Crystal record: Ca4AsP7 (Cm)

Ca4AsP7 was built from CaAs2 (P21/m) by replacing 87.5% of the As by P in an ordered pattern.

How was it computed?
Our DFT code relaxed the cell in r2SCAN, with our DFT code's soft PAW datasets, plane waves to 500 eV, Gaussian smearing of 0.1 eV. That geometry also served for the hybrid HSE06 (VASP). A copy was also relaxed with PBEsol (our DFT code).

Computing times, on virtual CPUs of a shared AMD EPYC server
Method | k-points | One run
r2SCAN (our DFT code) | 6×6×4 | 1.9 min on 1 CPU
PBEsol (our DFT code) | 6×6×4 | 62 s on 1 CPU
r2SCAN+rVV10 (VASP) | 6×6×4 | not given
HSE06 (VASP) | 6×6×4 | not given
One run is the wall time to compute the 12-atom cell from scratch, at fixed geometry with those k-points, plus any analysis of its bands, orbitals and charges, which differs between methods. HSE06 (VASP) takes its exact exchange from every second k-point along each axis.

r2SCAN: This metal's shear constants change too much with the k-mesh or smearing to give. The formation energy's elemental references include orthorhombic P. HSE06 tends to make a metal's bands too wide and its moments too large, so a GGA is often nearer to measurement. The density of states is a broadened average over interpolated bands, and can be 20% or more from the value at the Fermi level itself.

Where are the atoms?
Monoclinic, Cm (No. 8), with a = 8.178 Å, b = 7.413 Å, c = 8.542 Å, β = 107.1°
Ca 2a (0.698, 0, 0.222), 2a (0.189, 0, 0.215), 4b (0.056, 0.248, 0.781)
P 2a (0.848, 0, 0.923), 2a (0.349, 0, 0.923), 4b (0.401, 0.250, 0.077), 2a (0.039, 0, 0.486), 4b (0.218, 0.241, 0.515)
As 2a (0.526, 0, 0.485)

What does the calculation predict?
Property | Method and value
Formation energy (eV/atom) | r2SCAN gives −0.855, PBEsol gives −0.789
Volume per atom (Å³) | r2SCAN gives 20.62, PBEsol gives 19.73
Bulk modulus (GPa) | r2SCAN gives 57, PBEsol gives 57
Density of states within 0.4 eV of E_F (states/eV per atom) | r2SCAN gives 0.18, HSE06 gives 0.13, PBEsol gives 0.19

It has no band gap in r2SCAN, and the states at the Fermi level are mainly P p. It has none in HSE06 either.

What is known of its stability?
At 0 K, PBEsol finds no imaginary vibration at the zone centre.